Relaxed structures: HgSe

Films of HgSe with (10-10) faces were cut to different thicknesses. Each has the bulk's composition, and bare surfaces. The in-plane lattice was held at the bulk's, and all atoms relaxed.

HgSe (P3221), relaxed in PBE (GPAW):
{"group": "P3_221", "cell": {"a": 4.488, "c": 9.958}, "sites": [["Hg", "3a", 0, 0.2839, "1/3"], ["Se", "3b", 0, 0.5067, "5/6"]]}

The (10-10) surface of HgSe (P3221), 4.9 Å film, relaxed in PBE (GPAW):
8
Lattice="4.4894 0 0 0 9.9571 0 0 0 16.71" pbc="T T F"
Se 3.576 8.581 6.051
Se 3.027 6.377 6.88
Hg 2.854 2.981 7.054
Hg 2.225 9.809 7.792
Hg 4.469 6.786 8.918
Hg 0.609 3.657 9.656
Se 0.783 0.261 9.83
Se 1.331 8.014 10.659

The (10-10) surface of HgSe (P3221), 8.7 Å film, relaxed in PBE (GPAW):
14
Lattice="4.4894 0 0 0 9.9571 0 0 0 20.4199" pbc="T T F"
Se 0.639 8.809 5.968
Hg 2.919 9.86 6.58
Se 3.334 5.547 7.432
Hg 0.382 3.608 7.637
Se 1.7 1.607 8.451
Hg 0.465 7.209 8.554
Hg 2.418 3.319 10.21
Se 2.065 8.298 10.21
Hg 0.465 9.387 11.866
Se 1.7 5.031 11.969
Hg 0.382 3.03 12.783
Se 3.334 1.091 12.988
Hg 2.919 6.735 13.84
Se 0.639 7.786 14.452

The (10-10) surface of HgSe (P3221), 12.4 Å film, relaxed in PBE (GPAW):
20
Lattice="4.4894 0 0 0 9.9571 0 0 0 24.1299" pbc="T T F"
Se 2.115 2.367 5.188
Hg 0.824 0.263 5.512
Se 4.057 8.111 5.905
Hg 0.672 3.671 6.747
Hg 0.806 7.863 8.075
Se 3.637 5.031 8.207
Se 2.321 8.135 10.077
Hg 3.716 3.534 10.227
Hg 0.913 9.941 11.079
Se 3.844 1.731 12.002
Se 1.599 4.907 12.128
Hg 3.157 6.654 13.051
Hg 1.472 3.104 13.903
Se 0.076 8.461 14.053
Se 1.392 1.607 15.922
Hg 3.051 8.732 16.055
Hg 2.917 2.967 17.383
Se 1.812 8.484 18.225
Hg 3.069 6.375 18.618
Se 4.36 4.271 18.942
